Relaxed structures: HfNb2MoC4

A uniaxial stress strained HfNb2MoC4 along [001]. Positive strain is tensile. Indices refer to the conventional cell of the ordered crystal (C2/m). On the hexagonal axes of the simpler crystal in which Mo and Hf aren't told apart, [001] is of the type <10-10>. The atoms and the rest of the lattice relaxed, so that the only stress is the imposed one.

HfNb2MoC4 (C2/m), relaxed in LDA (GPAW):
{"group": "C2/m", "cell": {"a": 10.363, "b": 3.124, "c": 5.43, "beta": 100.07}, "sites": [["C", "4i", 0.125, 0.5, 0.3814], ["C", "4i", 0.1274, 0, 0.8705], ["Hf", "2b", 0, 0.5, 0], ["Mo", "2c", 0, 0, 0.5], ["Nb", "4i", 0.2494, 0.5, 0.7471]]}

HfNb2MoC4 (C2/m), relaxed in MS-PBEl (VASP):
{"group": "C2/m", "cell": {"a": 10.483, "b": 3.161, "c": 5.506, "beta": 100.02}, "sites": [["C", "4i", 0.1253, 0.5, 0.3799], ["C", "4i", 0.1271, 0, 0.8722], ["Hf", "2b", 0, 0.5, 0], ["Mo", "2c", 0, 0, 0.5], ["Nb", "4i", 0.2484, 0.5, 0.7455]]}

HfNb2MoC4 (C2/m), relaxed in vdW-DF-C09 (SIESTA):
{"group": "C2/m", "cell": {"a": 10.47, "b": 3.156, "c": 5.486, "beta": 100.05}, "sites": [["C", "4i", 0.1249, 0.5, 0.3805], ["C", "4i", 0.1269, 0, 0.8712], ["Hf", "2b", 0, 0.5, 0], ["Mo", "2c", 0, 0, 0.5], ["Nb", "4i", 0.2492, 0.5, 0.7469]]}

HfNb2MoC4 (C2/m), -1.5% uniaxial strain along [001], relaxed in r2SCAN (VASP):
{"group": "C2/m", "cell": {"a": 10.535, "b": 3.177, "c": 5.43, "beta": 99.68}, "sites": [["C", "4i", 0.1253, 0.5, 0.3802], ["C", "4i", 0.1268, 0, 0.8721], ["Hf", "2b", 0, 0.5, 0], ["Mo", "2c", 0, 0, 0.5], ["Nb", "4i", 0.2495, 0.5, 0.7474]]}

HfNb2MoC4 (C2/m), -1.5% uniaxial strain along [001], relaxed in PBEsol (VASP):
{"group": "C2/m", "cell": {"a": 10.469, "b": 3.156, "c": 5.384, "beta": 99.65}, "sites": [["C", "4i", 0.1248, 0.5, 0.381], ["C", "4i", 0.1268, 0, 0.8709], ["Hf", "2b", 0, 0.5, 0], ["Mo", "2c", 0, 0, 0.5], ["Nb", "4i", 0.2496, 0, 0.2515]]}

HfNb2MoC4 (C2/m), -1.5% uniaxial strain along [001], relaxed in MS-PBEl (VASP):
{"group": "C2/m", "cell": {"a": 10.519, "b": 3.171, "c": 5.424, "beta": 99.67}, "sites": [["C", "4i", 0.1252, 0.5, 0.3802], ["C", "4i", 0.1269, 0, 0.872], ["Hf", "2b", 0, 0.5, 0], ["Mo", "2c", 0, 0, 0.5], ["Nb", "4i", 0.2497, 0.5, 0.7476]]}

HfNb2MoC4 (C2/m), -1.5% uniaxial strain along [001], relaxed in vdW-DF-C09 (SIESTA):
{"group": "C2/m", "cell": {"a": 10.506, "b": 3.167, "c": 5.404, "beta": 99.63}, "sites": [["C", "4i", 0.1248, 0.5, 0.3808], ["C", "4i", 0.1268, 0, 0.871], ["Hf", "2b", 0, 0.5, 0], ["Mo", "2c", 0, 0, 0.5], ["Nb", "4i", 0.2498, 0, 0.2517]]}

HfNb2MoC4 (C2/m), -0.75% uniaxial strain along [001], relaxed in r2SCAN (VASP):
{"group": "C2/m", "cell": {"a": 10.517, "b": 3.172, "c": 5.471, "beta": 99.85}, "sites": [["C", "4i", 0.1253, 0.5, 0.3801], ["C", "4i", 0.1269, 0, 0.8722], ["Hf", "2b", 0, 0.5, 0], ["Mo", "2c", 0, 0, 0.5], ["Nb", "4i", 0.2489, 0.5, 0.7465]]}

HfNb2MoC4 (C2/m), -0.75% uniaxial strain along [001], relaxed in PBEsol (VASP):
{"group": "C2/m", "cell": {"a": 10.451, "b": 3.15, "c": 5.425, "beta": 99.86}, "sites": [["C", "4i", 0.1249, 0.5, 0.3809], ["C", "4i", 0.1269, 0, 0.871], ["Hf", "2b", 0, 0.5, 0], ["Mo", "2c", 0, 0, 0.5], ["Nb", "4i", 0.2499, 0.5, 0.7479]]}

HfNb2MoC4 (C2/m), -0.75% uniaxial strain along [001], relaxed in MS-PBEl (VASP):
{"group": "C2/m", "cell": {"a": 10.501, "b": 3.166, "c": 5.465, "beta": 99.86}, "sites": [["C", "4i", 0.1253, 0.5, 0.3801], ["C", "4i", 0.1269, 0, 0.8721], ["Hf", "2b", 0, 0.5, 0], ["Mo", "2c", 0, 0, 0.5], ["Nb", "4i", 0.249, 0.5, 0.7467]]}

HfNb2MoC4 (C2/m), -0.75% uniaxial strain along [001], relaxed in vdW-DF-C09 (SIESTA):
{"group": "C2/m", "cell": {"a": 10.488, "b": 3.162, "c": 5.445, "beta": 99.85}, "sites": [["C", "4i", 0.1248, 0.5, 0.3806], ["C", "4i", 0.1268, 0, 0.8711], ["Hf", "2b", 0, 0.5, 0], ["Mo", "2c", 0, 0, 0.5], ["Nb", "4i", 0.2498, 0.5, 0.7477]]}

HfNb2MoC4 (C2/m), +0.75% uniaxial strain along [001], relaxed in r2SCAN (VASP):
{"group": "C2/m", "cell": {"a": 10.48, "b": 3.161, "c": 5.554, "beta": 100.12}, "sites": [["C", "4i", 0.1254, 0.5, 0.3797], ["C", "4i", 0.1271, 0, 0.8724], ["Hf", "2b", 0, 0.5, 0], ["Mo", "2c", 0, 0, 0.5], ["Nb", "4i", 0.2476, 0.5, 0.7441]]}

HfNb2MoC4 (C2/m), +0.75% uniaxial strain along [001], relaxed in PBEsol (VASP):
{"group": "C2/m", "cell": {"a": 10.414, "b": 3.141, "c": 5.507, "beta": 100.23}, "sites": [["C", "4i", 0.1249, 0.5, 0.3806], ["C", "4i", 0.1271, 0, 0.8711], ["Hf", "2b", 0, 0.5, 0], ["Mo", "2c", 0, 0, 0.5], ["Nb", "4i", 0.2489, 0.5, 0.7461]]}

HfNb2MoC4 (C2/m), +0.75% uniaxial strain along [001], relaxed in MS-PBEl (VASP):
{"group": "C2/m", "cell": {"a": 10.464, "b": 3.156, "c": 5.547, "beta": 100.16}, "sites": [["C", "4i", 0.1253, 0.5, 0.3796], ["C", "4i", 0.1272, 0, 0.8723], ["Hf", "2b", 0, 0.5, 0], ["Mo", "2c", 0, 0, 0.5], ["Nb", "4i", 0.2476, 0.5, 0.7442]]}

HfNb2MoC4 (C2/m), +0.75% uniaxial strain along [001], relaxed in vdW-DF-C09 (SIESTA):
{"group": "C2/m", "cell": {"a": 10.452, "b": 3.152, "c": 5.527, "beta": 100.22}, "sites": [["C", "4i", 0.1249, 0.5, 0.3803], ["C", "4i", 0.127, 0, 0.8713], ["Hf", "2b", 0, 0.5, 0], ["Mo", "2c", 0, 0, 0.5], ["Nb", "4i", 0.2487, 0.5, 0.746]]}

HfNb2MoC4 (C2/m), +1.5% uniaxial strain along [001], relaxed in r2SCAN (VASP):
{"group": "C2/m", "cell": {"a": 10.462, "b": 3.156, "c": 5.595, "beta": 100.22}, "sites": [["C", "4i", 0.1253, 0.5, 0.3794], ["C", "4i", 0.1273, 0, 0.8725], ["Hf", "2b", 0, 0.5, 0], ["Mo", "2c", 0, 0, 0.5], ["Nb", "4i", 0.2468, 0.5, 0.7427]]}

HfNb2MoC4 (C2/m), +1.5% uniaxial strain along [001], relaxed in PBEsol (VASP):
{"group": "C2/m", "cell": {"a": 10.395, "b": 3.136, "c": 5.548, "beta": 100.38}, "sites": [["C", "4i", 0.1249, 0.5, 0.3804], ["C", "4i", 0.1272, 0, 0.8712], ["Hf", "2b", 0, 0.5, 0], ["Mo", "2c", 0, 0, 0.5], ["Nb", "4i", 0.2483, 0.5, 0.745]]}

HfNb2MoC4 (C2/m), +1.5% uniaxial strain along [001], relaxed in LDA (GPAW):
{"group": "C2/m", "cell": {"a": 10.328, "b": 3.114, "c": 5.51, "beta": 100.4}, "sites": [["C", "4i", 0.125, 0.5, 0.3811], ["C", "4i", 0.1276, 0, 0.8706], ["Hf", "2b", 0, 0.5, 0], ["Mo", "2c", 0, 0, 0.5], ["Nb", "4i", 0.2483, 0.5, 0.7452]]}

HfNb2MoC4 (C2/m), +1.5% uniaxial strain along [001], relaxed in MS-PBEl (VASP):
{"group": "C2/m", "cell": {"a": 10.445, "b": 3.151, "c": 5.589, "beta": 100.27}, "sites": [["C", "4i", 0.1252, 0.5, 0.3794], ["C", "4i", 0.1274, 0, 0.8725], ["Hf", "2b", 0, 0.5, 0], ["Mo", "2c", 0, 0, 0.5], ["Nb", "4i", 0.2469, 0.5, 0.7427]]}

HfNb2MoC4 (C2/m), +1.5% uniaxial strain along [001], relaxed in vdW-DF-C09 (SIESTA):
{"group": "C2/m", "cell": {"a": 10.434, "b": 3.147, "c": 5.569, "beta": 100.38}, "sites": [["C", "4i", 0.1249, 0.5, 0.3802], ["C", "4i", 0.1271, 0, 0.8715], ["Hf", "2b", 0, 0.5, 0], ["Mo", "2c", 0, 0, 0.5], ["Nb", "4i", 0.2481, 0.5, 0.7449]]}

HfNb2MoC4 (C2/m), +1.5% uniaxial strain along [001], other dimensions held, relaxed in r2SCAN (VASP):
{"group": "C2/m", "cell": {"a": 10.504, "b": 3.166, "c": 5.595, "beta": 100.14}, "sites": [["C", "4i", 0.1254, 0.5, 0.3796], ["C", "4i", 0.1272, 0, 0.8724], ["Hf", "2b", 0, 0.5, 0], ["Mo", "2c", 0, 0, 0.5], ["Nb", "4i", 0.2468, 0.5, 0.7429]]}

HfNb2MoC4 (C2/m), +1.5% uniaxial strain along [001], other dimensions held, relaxed in PBEsol (VASP):
{"group": "C2/m", "cell": {"a": 10.437, "b": 3.146, "c": 5.548, "beta": 100.2}, "sites": [["C", "4i", 0.1249, 0.5, 0.3805], ["C", "4i", 0.1272, 0, 0.8712], ["Hf", "2b", 0, 0.5, 0], ["Mo", "2c", 0, 0, 0.5], ["Nb", "4i", 0.2484, 0.5, 0.7451]]}

HfNb2MoC4 (C2/m), +1.5% uniaxial strain along [001], other dimensions held, relaxed in MS-PBEl (VASP):
{"group": "C2/m", "cell": {"a": 10.487, "b": 3.161, "c": 5.589, "beta": 100.17}, "sites": [["C", "4i", 0.1253, 0.5, 0.3795], ["C", "4i", 0.1274, 0, 0.8724], ["Hf", "2b", 0, 0.5, 0], ["Mo", "2c", 0, 0, 0.5], ["Nb", "4i", 0.2469, 0.5, 0.7429]]}

HfNb2MoC4 (C2/m), +1.5% uniaxial strain along [001], other dimensions held, relaxed in vdW-DF-C09 (SIESTA):
{"group": "C2/m", "cell": {"a": 10.475, "b": 3.156, "c": 5.569, "beta": 100.2}, "sites": [["C", "4i", 0.1249, 0.5, 0.3803], ["C", "4i", 0.1271, 0, 0.8715], ["Hf", "2b", 0, 0.5, 0], ["Mo", "2c", 0, 0, 0.5], ["Nb", "4i", 0.2482, 0.5, 0.745]]}
